Relaxed structures from a DFT study of Pd on Ge's site in GeTe (R3m)

They can include metastable forms and reference structures, such as a clean host or a free molecule. Learned potentials proposed many of the starting structures, and made any amorphous part.

A periodic cell (Ge24PdTe25), relaxed in r2SCAN+rVV10:
50
Lattice="0 0 -10.8076 10.4285 6.0209 -3.6025 0 -12.0418 -3.6025" pbc="T T T"
Ge 8.32 -4.835 -14.525
Ge 10.375 -1.284 -14.515
Te 8.517 4.915 -13.067
Te 0.026 -9.644 -12.984
Te 2.11 -5.986 -12.969
Te 6.269 -6 -12.958
Te 8.354 -2.426 -12.968
Te 6.284 1.223 -12.97
Te 4.196 -2.394 -12.949
Ge 4.135 -7.285 -10.856
Ge 8.345 -0.005 -10.893
Ge 10.404 3.602 -10.924
Ge 2.081 -3.628 -10.822
Ge 6.28 -3.648 -10.817
Ge 10.385 -3.627 -10.849
Ge 4.169 -0.07 -10.842
Ge 6.278 3.622 -10.826
Te 0.034 -4.825 -9.355
Te 2.101 -1.187 -9.38
Te 6.302 -1.204 -9.364
Te 8.372 2.405 -9.356
Te 2.102 -8.444 -9.328
Te 4.216 -4.809 -9.327
Te 8.409 -4.848 -9.278
Te 4.221 2.429 -9.343
Ge 2.069 -6.045 -7.265
Ge 6.252 -6.009 -7.258
Ge 4.079 -2.418 -7.311
Ge 2.046 1.177 -7.264
Ge 6.196 1.195 -7.254
Ge 8.327 4.805 -7.265
Ge 8.329 -2.414 -7.214
Ge 10.408 1.241 -7.214
Te 4.204 -7.218 -5.761
Te 2.08 -3.597 -5.765
Te 0.008 0.002 -5.77
Te 0.031 -7.212 -5.737
Te 6.27 -3.59 -5.748
Te 4.171 0.015 -5.726
Te 8.375 0.031 -5.724
Te 6.261 3.608 -5.735
Ge 4.167 -4.82 -3.692
Ge 6.226 -1.215 -3.664
Ge 8.354 2.392 -3.659
Ge 2.029 -8.404 -3.633
Ge 2.05 -1.233 -3.648
Ge 4.13 2.381 -3.646
Te 0.008 -2.337 -2.078
Te 1.969 1.137 -2.037
Pd 0.046 0.018 -0.171

A periodic cell (Ge24PdTe25, atomic moments summing to 1.4 μB), relaxed in r2SCAN+rVV10:
50
Lattice="0 0 -10.8076 10.4285 6.0209 -3.6025 0 -12.0418 -3.6025" pbc="T T T"
Ge 8.332 -4.858 -14.482
Ge 10.381 -1.233 -14.482
Te 0.029 -9.709 -13.057
Te 2.111 -6.021 -12.963
Te 8.359 -2.418 -12.957
Te 6.273 1.214 -12.959
Te 8.41 4.852 -13.017
Te 6.278 -6.013 -12.949
Te 4.207 -2.409 -12.942
Ge 4.159 -7.272 -10.86
Ge 4.164 -0.033 -10.861
Ge 8.328 0 -10.874
Ge 6.276 3.62 -10.85
Ge 10.392 3.621 -10.881
Ge 2.079 -3.622 -10.839
Ge 6.258 -3.622 -10.817
Ge 10.409 -3.613 -10.85
Te 2.045 -1.149 -9.454
Te 0.022 -4.834 -9.365
Te 6.274 -1.185 -9.36
Te 4.202 2.421 -9.351
Te 2.107 -8.437 -9.344
Te 4.21 -4.8 -9.332
Te 8.435 -4.835 -9.275
Te 8.364 2.422 -9.345
Ge 4.132 -2.442 -7.28
Ge 2.072 1.192 -7.255
Ge 6.214 1.209 -7.257
Ge 8.337 4.813 -7.255
Ge 2.066 -6.022 -7.244
Ge 6.228 -6.04 -7.238
Ge 8.334 -2.421 -7.237
Ge 10.422 1.205 -7.215
Te 4.189 -7.221 -5.752
Te 2.093 -3.598 -5.755
Te 6.257 -3.591 -5.756
Te 0.016 0.006 -5.75
Te 0.022 -7.197 -5.73
Te 4.178 0.013 -5.74
Te 8.377 0.02 -5.732
Te 6.275 3.621 -5.742
Pd 10.412 6.006 -3.778
Ge 2.057 -8.428 -3.654
Ge 4.164 -4.837 -3.673
Ge 4.137 2.384 -3.672
Ge 2.072 -1.222 -3.645
Ge 6.25 -1.227 -3.641
Ge 8.316 2.386 -3.64
Te 0.03 -2.323 -2.071
Te 2.045 1.18 -2.127

A periodic cell (Ge24PdTe25, charge +2), relaxed in r2SCAN+rVV10:
50
Lattice="0 0 -10.8076 10.4285 6.0209 -3.6025 0 -12.0418 -3.6025" pbc="T T T"
Ge 8.357 -4.839 -14.452
Ge 6.294 -8.405 -14.41
Ge 10.358 -1.195 -14.439
Te 0.01 -9.802 -13.136
Te 2.113 -6.052 -12.977
Te 6.302 1.23 -12.972
Te 8.416 4.857 -13.013
Te 6.301 -6.003 -12.926
Te 4.237 -2.416 -12.912
Te 8.369 -2.395 -12.912
Ge 4.164 -7.286 -10.856
Ge 2.038 -3.647 -10.858
Ge 4.138 -0.011 -10.867
Ge 8.299 0.008 -10.884
Ge 10.412 3.643 -10.857
Ge 6.173 -3.578 -10.848
Ge 10.383 -3.636 -10.846
Te 1.958 -1.119 -9.52
Te 0.016 -4.839 -9.356
Te 6.249 -1.167 -9.372
Te 0.031 -12.018 -9.318
Te 2.136 -8.439 -9.333
Te 8.457 -4.853 -9.258
Te 4.217 -4.78 -9.334
Te 4.218 2.433 -9.329
Te 8.378 2.442 -9.326
Ge 6.221 -6.007 -7.279
Ge 8.285 -2.439 -7.255
Ge 10.415 1.084 -7.267
Ge 6.203 1.214 -7.256
Ge 8.3 4.793 -7.292
Ge 2.069 -6.008 -7.22
Ge 4.138 -2.481 -7.247
Ge 2.091 1.2 -7.226
Te 4.216 -7.201 -5.773
Te 0.029 -7.173 -5.703
Te 2.11 -3.6 -5.715
Te 6.242 -3.59 -5.75
Te 4.192 0.038 -5.728
Te 8.398 0.007 -5.738
Te 6.287 3.625 -5.74
Pd 10.375 5.984 -3.883
Ge 2.059 -8.454 -3.67
Ge 4.151 -4.854 -3.681
Ge 4.131 2.386 -3.726
Ge 8.337 2.372 -3.673
Ge 2.052 -1.247 -3.625
Ge 6.265 -1.225 -3.615
Te 2.068 1.19 -2.185
Te 0.025 -2.282 -2.037

A periodic cell (Ge24PdTe25, charge -2), relaxed in r2SCAN+rVV10:
50
Lattice="0 0 -10.8076 10.4285 6.0209 -3.6025 0 -12.0418 -3.6025" pbc="T T T"
Ge 10.408 -1.287 -14.566
Ge 8.311 -4.858 -14.542
Te 0.031 -9.639 -12.96
Te 2.11 -5.982 -12.951
Te 6.281 -6.007 -12.96
Te 4.192 -2.403 -12.96
Te 8.365 -2.435 -12.997
Te 8.417 4.856 -13.047
Te 6.232 1.195 -12.938
Ge 4.164 -7.258 -10.872
Ge 10.408 -3.634 -10.858
Ge 8.353 -0.003 -10.876
Ge 6.294 3.631 -10.914
Ge 10.382 3.601 -10.939
Ge 6.325 -3.665 -10.823
Ge 2.086 -3.606 -10.814
Ge 4.164 -0.057 -10.827
Te 2.105 -8.427 -9.365
Te 0.025 -4.816 -9.351
Te 2.102 -1.18 -9.362
Te 4.196 2.416 -9.372
Te 8.369 2.42 -9.359
Te 4.216 -4.822 -9.338
Te 8.438 -4.827 -9.257
Te 6.307 -1.204 -9.343
Ge 4.091 -2.39 -7.361
Ge 2.049 -6.021 -7.281
Ge 2.062 1.185 -7.29
Ge 6.228 1.208 -7.269
Ge 6.213 -6.081 -7.206
Ge 8.349 -2.416 -7.205
Ge 10.414 1.284 -7.224
Ge 8.357 4.824 -7.232
Te 2.079 -3.59 -5.789
Te 0.012 0.005 -5.785
Te 4.19 0.008 -5.762
Te 4.155 -7.251 -5.733
Te 0.022 -7.215 -5.746
Te 6.272 -3.603 -5.745
Te 8.361 0.04 -5.733
Te 6.287 3.625 -5.735
Pd 0.074 -11.996 -3.652
Ge 4.173 -4.819 -3.675
Ge 2.054 -1.212 -3.657
Ge 6.241 -1.244 -3.681
Ge 2.036 -8.415 -3.617
Ge 4.08 2.35 -3.632
Ge 8.274 2.395 -3.599
Te 0.038 -2.33 -2.059
Te 1.982 1.142 -2.044

A periodic cell (Ge24PdTe25, charge -1, atomic moments summing to 0.7 μB), relaxed in r2SCAN+rVV10:
50
Lattice="0 0 -10.8076 10.4285 6.0209 -3.6025 0 -12.0418 -3.6025" pbc="T T T"
Ge 8.307 -4.853 -14.53
Ge 10.385 -1.282 -14.537
Te 8.471 4.886 -13.054
Te 0.034 -9.637 -12.981
Te 2.11 -5.987 -12.958
Te 6.27 -6.003 -12.956
Te 4.194 -2.395 -12.953
Te 8.358 -2.429 -12.98
Te 6.27 1.217 -12.953
Ge 4.145 -7.274 -10.861
Ge 10.402 -3.629 -10.854
Ge 8.345 -0.011 -10.884
Ge 10.385 3.597 -10.928
Ge 6.29 -3.653 -10.822
Ge 2.085 -3.615 -10.823
Ge 4.171 -0.065 -10.842
Ge 6.27 3.617 -10.85
Te 0.032 -4.818 -9.353
Te 2.108 -1.181 -9.379
Te 6.303 -1.202 -9.352
Te 4.208 2.423 -9.351
Te 8.369 2.409 -9.354
Te 2.099 -8.436 -9.34
Te 4.213 -4.812 -9.329
Te 8.418 -4.836 -9.277
Ge 2.067 -6.036 -7.267
Ge 4.085 -2.41 -7.334
Ge 2.048 1.179 -7.269
Ge 6.207 1.2 -7.259
Ge 8.336 4.812 -7.25
Ge 6.242 -6.035 -7.235
Ge 8.343 -2.418 -7.215
Ge 10.409 1.252 -7.22
Te 2.08 -3.594 -5.775
Te 0.006 0.001 -5.771
Te 0.029 -7.215 -5.74
Te 4.191 -7.227 -5.747
Te 6.274 -3.595 -5.746
Te 4.176 0.009 -5.737
Te 8.369 0.03 -5.728
Te 6.267 3.615 -5.73
Ge 4.163 -4.82 -3.682
Ge 2.055 -1.219 -3.653
Ge 6.234 -1.221 -3.666
Ge 2.034 -8.407 -3.634
Ge 4.124 2.377 -3.646
Ge 8.329 2.396 -3.635
Te 0.021 -2.336 -2.073
Te 1.994 1.149 -2.053
Pd 0.048 0.021 -0.138

A periodic cell (Ge24PdTe25, charge +1, atomic moments summing to 0.7 μB), relaxed in r2SCAN+rVV10:
50
Lattice="0 0 -10.8076 10.4285 6.0209 -3.6025 0 -12.0418 -3.6025" pbc="T T T"
Ge 8.334 -4.838 -14.49
Ge 10.359 -1.243 -14.473
Te 0.028 -9.712 -13.054
Te 2.112 -6.017 -12.973
Te 6.288 1.228 -12.976
Te 8.467 4.886 -13.049
Te 6.281 -6.002 -12.945
Te 4.21 -2.399 -12.935
Te 8.352 -2.411 -12.946
Ge 4.143 -7.289 -10.859
Ge 4.161 -0.048 -10.857
Ge 8.326 0.003 -10.89
Ge 10.405 3.622 -10.887
Ge 2.068 -3.64 -10.839
Ge 6.242 -3.622 -10.818
Ge 10.383 -3.618 -10.849
Ge 6.281 3.626 -10.816
Te 0.011 -12.034 -9.351
Te 0.024 -4.841 -9.366
Te 2.049 -1.161 -9.444
Te 6.281 -1.187 -9.369
Te 2.11 -8.444 -9.332
Te 4.214 -4.796 -9.329
Te 8.418 -4.839 -9.283
Te 4.216 2.431 -9.34
Te 8.372 2.422 -9.343
Ge 6.237 -6.009 -7.266
Ge 4.102 -2.451 -7.278
Ge 6.194 1.203 -7.258
Ge 8.319 4.8 -7.272
Ge 2.068 -6.03 -7.245
Ge 8.314 -2.426 -7.237
Ge 2.062 1.185 -7.243
Ge 10.413 1.187 -7.213
Te 4.209 -7.21 -5.769
Te 6.252 -3.582 -5.759
Te 0.029 -7.19 -5.726
Te 2.091 -3.602 -5.747
Te 4.176 0.023 -5.726
Te 8.383 0.02 -5.73
Te 6.265 3.615 -5.739
Ge 2.045 -8.426 -3.653
Ge 4.163 -4.836 -3.686
Ge 4.136 2.386 -3.681
Ge 8.343 2.377 -3.67
Ge 2.054 -1.24 -3.643
Ge 6.237 -1.218 -3.64
Te 0.015 -2.323 -2.068
Te 2.007 1.16 -2.107
Pd 0.004 -0.006 -0.217

A periodic cell (Ge24PdTe25, charge -2), relaxed in r2SCAN+rVV10:
50
Lattice="0 0 -10.8076 10.4285 6.0209 -3.6025 0 -12.0418 -3.6025" pbc="T T T"
Ge 8.498 -4.833 -14.745
Te 6.285 -6.109 -12.764
Te 2.131 -6.122 -12.745
Te 4.184 -2.479 -12.746
Te 8.396 -2.461 -12.725
Te 6.293 1.145 -12.729
Te 8.471 4.682 -12.749
Te 0.198 -9.693 -12.65
Ge 0.121 -7.311 -11.185
Ge 4.353 -7.305 -11.165
Ge 2.208 -3.646 -11.212
Ge 4.343 -0.005 -11.223
Ge 8.515 -0.024 -11.186
Ge 6.453 3.638 -11.165
Ge 6.441 -3.654 -11.109
Te 8.387 -4.95 -9.361
Te 4.176 -4.867 -9.184
Te 6.249 -1.269 -9.209
Te 4.213 2.326 -9.152
Te 8.388 2.3 -9.17
Te 2.154 -8.481 -9.141
Te 0.048 -4.866 -9.141
Te 2.101 -1.276 -9.14
Ge 6.391 -6.04 -7.768
Ge 4.203 -2.394 -7.656
Ge 8.466 -2.364 -7.683
Ge 2.195 -6.06 -7.571
Ge 0.171 -2.439 -7.55
Ge 6.4 1.234 -7.593
Ge 8.443 4.704 -7.559
Ge 0.216 -9.658 -7.53
Ge 2.263 1.119 -7.509
Pd 8.342 -4.687 -6.595
Te 0.074 -7.327 -5.62
Te 4.236 -7.277 -5.569
Te 6.32 3.51 -5.621
Te 2.122 -3.683 -5.489
Te 0.077 -0.105 -5.53
Te 4.255 -0.072 -5.516
Te 8.36 -0.127 -5.537
Te 6.152 -3.597 -5.415
Ge 2.265 -8.461 -4.069
Ge 8.514 2.372 -4.081
Ge 2.263 -1.186 -3.982
Ge 4.277 -4.874 -3.893
Ge 6.405 -1.227 -3.876
Ge 0.174 -4.736 -3.837
Ge 4.109 2.27 -3.795
Te 0.026 -2.507 -1.998
Te 2.127 1.132 -2.019

A periodic cell (Ge49PdTe50, atomic moments summing to 1.5 μB), relaxed in r2SCAN+rVV10:
100
Lattice="10.4285 -6.0209 -7.205 0 12.0418 -7.205 10.4285 6.0209 7.205" pbc="T T T"
Ge 10.433 3.602 -10.869
Ge 8.349 7.163 -10.864
Ge 12.518 7.161 -10.86
Te 10.427 -1.155 -9.382
Te 8.345 2.48 -9.378
Te 12.509 2.478 -9.379
Te 6.256 6.077 -9.376
Te 10.425 6.087 -9.371
Te 14.603 6.079 -9.374
Te 4.169 9.697 -9.371
Te 8.338 9.667 -9.37
Te 12.519 9.668 -9.368
Te 16.685 9.693 -9.367
Ge 10.434 1.132 -7.258
Ge 8.354 4.766 -7.251
Ge 12.513 4.764 -7.25
Ge 6.266 8.39 -7.237
Ge 10.432 8.4 -7.214
Ge 14.599 8.386 -7.234
Ge 4.156 11.974 -7.22
Ge 8.34 11.993 -7.23
Ge 12.528 11.997 -7.235
Ge 16.703 11.975 -7.223
Te 10.428 -3.651 -5.873
Te 8.344 0.036 -5.783
Te 12.512 0.034 -5.781
Te 6.254 3.657 -5.775
Te 10.426 3.658 -5.777
Te 14.608 3.656 -5.771
Te 4.167 7.286 -5.776
Te 8.341 7.284 -5.759
Te 12.512 7.284 -5.757
Te 16.691 7.286 -5.778
Te 2.013 10.923 -5.814
Te 6.24 10.893 -5.755
Te 14.61 10.892 -5.757
Te 18.838 10.923 -5.811
Te 10.433 10.914 -5.737
Ge 4.153 9.613 -3.661
Ge 16.711 9.614 -3.661
Ge 6.268 -1.269 -3.636
Ge 10.433 -1.292 -3.643
Ge 14.6 -1.269 -3.637
Ge 4.163 2.343 -3.618
Ge 8.335 2.346 -3.632
Ge 12.528 2.347 -3.632
Ge 16.703 2.34 -3.613
Ge 2.085 5.976 -3.643
Ge 6.257 5.973 -3.627
Ge 10.432 5.963 -3.645
Ge 14.612 5.975 -3.629
Ge 18.781 5.979 -3.645
Ge 8.349 9.596 -3.629
Ge 12.517 9.595 -3.628
Ge 6.263 13.207 -3.641
Ge 10.431 13.233 -3.584
Ge 14.607 13.209 -3.646
Te 10.425 1.228 -2.19
Te 6.249 1.253 -2.153
Te 14.606 1.256 -2.155
Te 4.164 4.863 -2.167
Te 8.34 4.859 -2.172
Te 12.515 4.86 -2.171
Te 16.694 4.862 -2.166
Te 6.242 8.485 -2.164
Te 10.427 8.478 -2.165
Te 14.613 8.488 -2.165
Te 8.34 12.114 -2.151
Te 12.518 12.115 -2.155
Te 2.011 1.205 -2.122
Te 18.849 1.204 -2.12
Te 10.428 15.811 -2.087
Ge 10.431 3.542 -0.05
Ge 2.086 3.567 -0.029
Ge 6.249 3.558 -0.04
Ge 14.619 3.554 -0.04
Ge 18.782 3.569 -0.031
Ge 4.178 7.176 -0.038
Ge 8.346 7.17 -0.038
Ge 12.52 7.171 -0.038
Ge 16.689 7.179 -0.04
Ge 6.262 10.778 -0.035
Ge 10.431 10.786 -0.035
Ge 14.608 10.776 -0.036
Ge 8.351 14.424 -0.015
Ge 12.518 14.424 -0.013
Te 4.169 2.461 1.442
Te 8.332 2.462 1.423
Te 12.522 2.462 1.426
Te 16.691 2.461 1.437
Te 6.261 6.079 1.442
Te 10.429 6.06 1.426
Te 14.597 6.074 1.445
Te 8.347 9.674 1.444
Te 12.505 9.677 1.442
Te 10.428 13.3 1.445
Ge 10.432 8.355 3.542
Ge 8.349 4.769 3.564
Ge 12.514 4.768 3.564
Pd 10.427 6.01 7.074

A periodic cell (Ge49PdTe50, charge -2), relaxed in r2SCAN+rVV10:
100
Lattice="10.4285 -6.0209 -7.205 0 12.0418 -7.205 10.4285 6.0209 7.205" pbc="T T T"
Pd 10.437 6.061 -14.269
Ge 10.42 3.588 -10.863
Ge 8.339 7.128 -10.867
Ge 12.504 7.134 -10.878
Te 10.416 -1.169 -9.355
Te 8.334 2.473 -9.388
Te 12.497 2.477 -9.385
Te 6.245 6.065 -9.365
Te 10.42 6.071 -9.368
Te 14.582 6.067 -9.366
Te 4.148 9.687 -9.354
Te 8.335 9.661 -9.401
Te 12.493 9.657 -9.401
Te 16.684 9.685 -9.356
Ge 8.376 -2.473 -7.182
Ge 12.471 -2.473 -7.179
Ge 10.42 1.146 -7.233
Ge 8.327 4.757 -7.239
Ge 12.516 4.76 -7.239
Ge 2.099 8.429 -7.173
Ge 6.27 8.369 -7.22
Ge 10.422 8.403 -7.207
Ge 14.587 8.377 -7.223
Ge 18.755 8.432 -7.174
Ge 4.159 11.934 -7.178
Ge 16.693 11.937 -7.183
Ge 8.354 11.983 -7.249
Ge 12.5 11.986 -7.244
Te 8.328 0.062 -5.758
Te 12.506 0.059 -5.76
Te 6.233 3.65 -5.758
Te 10.414 3.668 -5.761
Te 14.598 3.656 -5.76
Te 4.174 7.271 -5.753
Te 16.667 7.274 -5.756
Te 2.077 10.892 -5.76
Te 18.775 10.903 -5.77
Te 10.418 -3.601 -5.742
Te 8.336 7.268 -5.739
Te 12.499 7.276 -5.746
Te 6.276 10.874 -5.737
Te 10.42 10.899 -5.741
Te 14.566 10.878 -5.736
Ge 10.421 -1.328 -3.736
Ge 4.092 9.635 -3.727
Ge 16.746 9.629 -3.721
Ge 6.247 -1.272 -3.627
Ge 14.596 -1.274 -3.629
Ge 4.094 2.309 -3.593
Ge 8.328 2.34 -3.61
Ge 12.523 2.341 -3.613
Ge 16.745 2.309 -3.602
Ge 2.069 5.963 -3.619
Ge 6.236 5.979 -3.593
Ge 10.43 5.978 -3.596
Ge 14.618 5.98 -3.599
Ge 18.78 5.962 -3.621
Ge 8.33 9.592 -3.589
Ge 12.525 9.601 -3.594
Ge 6.252 13.19 -3.618
Ge 14.589 13.192 -3.619
Ge 10.422 13.293 -3.572
Te 10.418 1.258 -2.16
Te 1.972 1.19 -2.054
Te 6.226 1.249 -2.143
Te 14.603 1.246 -2.145
Te 18.846 1.194 -2.072
Te 4.14 4.851 -2.139
Te 8.329 4.868 -2.137
Te 12.515 4.867 -2.136
Te 16.693 4.854 -2.145
Te 6.228 8.483 -2.147
Te 10.425 8.479 -2.117
Te 14.612 8.484 -2.148
Te 8.333 12.117 -2.131
Te 12.502 12.123 -2.131
Te 10.41 15.774 -2.067
Ge 10.422 3.521 -0.067
Ge 6.245 3.543 -0.024
Ge 14.61 3.545 -0.023
Ge 4.183 7.176 -0.037
Ge 8.335 7.172 -0.041
Ge 12.505 7.169 -0.032
Ge 16.667 7.17 -0.037
Ge 6.258 10.76 -0.038
Ge 10.423 10.794 -0.014
Ge 14.586 10.757 -0.032
Te 8.328 2.445 1.435
Te 12.508 2.449 1.438
Te 10.415 6.062 1.429
Te 16.679 2.449 1.466
Te 4.157 2.453 1.457
Te 6.244 6.074 1.452
Te 14.59 6.072 1.456
Te 8.335 9.685 1.456
Te 12.493 9.681 1.466
Te 10.419 13.312 1.472
Ge 8.367 4.769 3.593
Ge 12.474 4.773 3.6
Ge 10.422 8.313 3.579

A periodic cell (Ge49PdTe50, charge -1, atomic moments summing to 0.8 μB), relaxed in r2SCAN+rVV10:
100
Lattice="10.4285 -6.0209 -7.205 0 12.0418 -7.205 10.4285 6.0209 7.205" pbc="T T T"
Ge 10.429 3.59 -10.873
Ge 8.349 7.135 -10.873
Ge 12.508 7.138 -10.879
Te 10.428 -1.163 -9.364
Te 8.344 2.473 -9.379
Te 12.504 2.471 -9.378
Te 6.255 6.066 -9.369
Te 10.427 6.07 -9.377
Te 14.589 6.069 -9.371
Te 4.157 9.685 -9.368
Te 8.345 9.658 -9.4
Te 12.502 9.656 -9.402
Te 16.689 9.679 -9.368
Pd 10.429 -5.938 -7.251
Ge 8.349 11.969 -7.254
Ge 12.518 11.969 -7.254
Ge 8.376 -2.438 -7.186
Ge 12.485 -2.439 -7.185
Ge 10.427 1.153 -7.233
Ge 8.336 4.763 -7.242
Ge 12.521 4.763 -7.24
Ge 6.26 8.374 -7.237
Ge 10.429 8.385 -7.226
Ge 14.603 8.377 -7.236
Ge 4.152 11.961 -7.21
Ge 16.709 11.958 -7.211
Te 8.328 0.076 -5.758
Te 12.52 0.075 -5.759
Te 6.237 3.654 -5.762
Te 10.422 3.667 -5.763
Te 14.614 3.658 -5.764
Te 4.153 7.287 -5.78
Te 8.335 7.269 -5.759
Te 12.514 7.271 -5.762
Te 16.702 7.289 -5.781
Te 1.999 10.922 -5.82
Te 6.252 10.875 -5.757
Te 10.428 10.874 -5.766
Te 14.6 10.878 -5.757
Te 18.857 10.925 -5.821
Te 10.426 -3.543 -5.734
Ge 10.428 -1.32 -3.737
Ge 4.129 9.615 -3.672
Ge 16.724 9.613 -3.671
Ge 6.257 -1.273 -3.634
Ge 14.599 -1.274 -3.634
Ge 4.121 2.321 -3.579
Ge 16.741 2.32 -3.583
Ge 8.341 2.357 -3.608
Ge 12.521 2.358 -3.61
Ge 2.075 5.966 -3.63
Ge 6.241 5.972 -3.618
Ge 10.433 5.985 -3.624
Ge 14.622 5.973 -3.62
Ge 18.785 5.967 -3.627
Ge 8.339 9.605 -3.623
Ge 12.522 9.609 -3.623
Ge 6.256 13.189 -3.636
Ge 14.602 13.192 -3.636
Ge 10.426 13.25 -3.62
Te 10.427 1.266 -2.156
Te 4.151 4.856 -2.151
Te 8.331 4.885 -2.154
Te 12.524 4.885 -2.155
Te 16.697 4.855 -2.15
Te 6.229 8.49 -2.166
Te 10.427 8.492 -2.156
Te 14.62 8.488 -2.164
Te 8.335 12.107 -2.155
Te 12.512 12.113 -2.156
Te 10.426 15.714 -2.152
Te 1.966 1.178 -2.062
Te 18.881 1.177 -2.063
Te 6.237 1.254 -2.144
Te 14.614 1.254 -2.146
Ge 10.431 3.513 -0.073
Ge 6.249 3.552 -0.034
Ge 14.61 3.551 -0.03
Ge 4.188 7.184 -0.038
Ge 8.348 7.173 -0.029
Ge 12.507 7.172 -0.027
Ge 16.671 7.183 -0.04
Ge 6.271 10.777 -0.036
Ge 10.43 10.788 -0.027
Ge 14.592 10.774 -0.035
Ge 8.358 14.44 -0.011
Ge 12.507 14.439 -0.01
Te 8.336 2.444 1.423
Te 12.514 2.441 1.426
Te 4.166 2.462 1.448
Te 16.688 2.457 1.449
Te 6.258 6.078 1.449
Te 10.423 6.068 1.435
Te 14.59 6.079 1.449
Te 10.425 13.305 1.449
Te 8.349 9.681 1.451
Te 12.501 9.68 1.456
Ge 8.365 4.75 3.561
Ge 12.492 4.754 3.558
Ge 10.429 8.329 3.567

A periodic cell (Ge49PdTe50, charge -2), relaxed in r2SCAN+rVV10:
100
Lattice="10.4285 -6.0209 -7.205 0 12.0418 -7.205 10.4285 6.0209 7.205" pbc="T T T"
Pd 10.426 5.978 -14.322
Ge 10.421 3.621 -10.853
Ge 8.353 7.205 -10.858
Ge 12.487 7.2 -10.854
Te 10.418 -1.225 -9.364
Te 8.343 2.418 -9.383
Te 12.5 2.417 -9.383
Te 6.264 6.016 -9.382
Te 10.417 6.01 -9.372
Te 14.581 6.017 -9.385
Te 4.155 9.637 -9.359
Te 8.342 9.618 -9.388
Te 12.5 9.614 -9.387
Te 16.684 9.638 -9.362
Ge 8.38 -2.405 -7.176
Ge 12.462 -2.407 -7.178
Ge 10.421 1.205 -7.227
Ge 8.317 4.803 -7.215
Ge 12.519 4.804 -7.218
Ge 6.251 8.421 -7.22
Ge 10.419 8.44 -7.224
Ge 14.588 8.423 -7.22
Ge 2.102 8.477 -7.171
Ge 18.741 8.475 -7.174
Ge 4.139 11.995 -7.172
Ge 16.702 11.999 -7.173
Te 10.421 -3.647 -5.766
Te 12.51 0.015 -5.75
Te 10.419 3.608 -5.755
Te 4.176 7.208 -5.75
Te 8.335 7.219 -5.752
Te 12.506 7.219 -5.756
Te 16.664 7.213 -5.75
Te 6.267 10.825 -5.758
Te 10.421 10.844 -5.752
Te 14.574 10.825 -5.757
Te 2.057 10.852 -5.757
Te 18.787 10.854 -5.76
Te 8.329 0.019 -5.747
Te 6.233 3.606 -5.745
Te 14.603 3.609 -5.744
Ge 10.421 -1.317 -3.739
Ge 4.094 9.67 -3.722
Ge 16.748 9.67 -3.721
Ge 6.245 -1.218 -3.614
Ge 14.593 -1.214 -3.615
Ge 4.083 2.362 -3.581
Ge 8.326 2.394 -3.594
Ge 12.512 2.392 -3.598
Ge 16.758 2.361 -3.583
Ge 2.068 6.014 -3.608
Ge 6.227 6.027 -3.596
Ge 10.423 6.025 -3.595
Ge 14.615 6.031 -3.599
Ge 18.771 6.016 -3.615
Ge 8.32 9.653 -3.599
Ge 12.519 9.651 -3.6
Ge 6.25 13.248 -3.614
Ge 14.594 13.249 -3.611
Ge 10.418 13.348 -3.579
Te 10.419 1.183 -2.161
Te 6.235 8.437 -2.159
Te 14.607 8.44 -2.163
Te 1.995 1.144 -2.061
Te 18.845 1.147 -2.069
Te 6.228 1.192 -2.148
Te 14.611 1.195 -2.149
Te 4.145 4.797 -2.146
Te 8.329 4.817 -2.141
Te 12.517 4.815 -2.141
Te 16.696 4.799 -2.147
Te 10.42 8.438 -2.143
Te 8.34 12.062 -2.149
Te 12.499 12.064 -2.148
Te 10.421 15.757 -2.051
Ge 10.42 3.575 -0.069
Ge 8.349 0.003 -0.037
Ge 12.491 0.002 -0.037
Ge 6.245 3.6 -0.012
Ge 14.599 3.598 -0.006
Ge 4.184 7.228 -0.027
Ge 8.324 7.228 -0.048
Ge 12.52 7.231 -0.05
Ge 16.656 7.23 -0.027
Ge 6.253 10.818 -0.029
Ge 10.417 10.847 -0.002
Ge 14.585 10.818 -0.03
Te 8.342 2.395 1.44
Te 12.497 2.398 1.442
Te 6.253 6.018 1.449
Te 10.427 6.011 1.415
Te 14.59 6.019 1.449
Te 12.509 9.635 1.449
Te 4.155 2.401 1.456
Te 16.691 2.401 1.455
Te 8.329 9.629 1.451
Te 10.422 13.26 1.456
Ge 8.367 4.832 3.598
Ge 12.471 4.834 3.602
Ge 10.423 8.374 3.59

A periodic cell (Ge24PdTe25, charge +2), relaxed in HSE06:
50
Lattice="0 0 -10.8076 10.4285 6.0209 -3.6025 0 -12.0418 -3.6025" pbc="T T T"
Ge 10.365 -1.214 -14.452
Ge 8.355 -4.834 -14.444
Te 0.001 -9.826 -13.15
Te 2.117 -6.059 -12.979
Te 6.307 1.229 -12.982
Te 8.417 4.855 -13.008
Te 6.295 -6.002 -12.936
Te 4.238 -2.421 -12.909
Te 8.367 -2.389 -12.927
Ge 4.168 -7.287 -10.852
Ge 2.034 -3.642 -10.853
Ge 4.131 -0.014 -10.853
Ge 8.305 0.006 -10.875
Ge 6.193 -3.583 -10.824
Ge 10.381 -3.626 -10.844
Ge 6.313 3.645 -10.812
Ge 10.413 3.63 -10.845
Te 1.929 -1.116 -9.536
Te 0.012 -4.85 -9.37
Te 6.251 -1.159 -9.372
Te 2.137 -8.437 -9.337
Te 8.494 -4.886 -9.253
Te 4.208 -4.789 -9.343
Te 4.223 2.438 -9.347
Te 8.375 2.434 -9.334
Ge 6.234 -6.013 -7.265
Ge 4.123 -2.467 -7.255
Ge 8.294 -2.447 -7.25
Ge 8.302 4.79 -7.295
Ge 2.068 -6.005 -7.212
Ge 10.423 1.109 -7.239
Ge 2.096 1.208 -7.231
Ge 6.205 1.225 -7.248
Te 4.217 -7.2 -5.783
Te 6.233 -3.587 -5.772
Te 0.025 -7.161 -5.703
Te 2.109 -3.599 -5.729
Te 0.04 0.021 -5.729
Te 4.19 0.043 -5.741
Te 8.392 0.004 -5.746
Te 6.285 3.627 -5.743
Pd 10.365 5.982 -3.856
Ge 2.053 -8.464 -3.655
Ge 4.151 -4.848 -3.671
Ge 4.126 2.381 -3.705
Ge 8.34 2.384 -3.662
Ge 2.061 -1.251 -3.63
Ge 6.262 -1.227 -3.612
Te 2.038 1.17 -2.183
Te 0.021 -2.231 -2.03
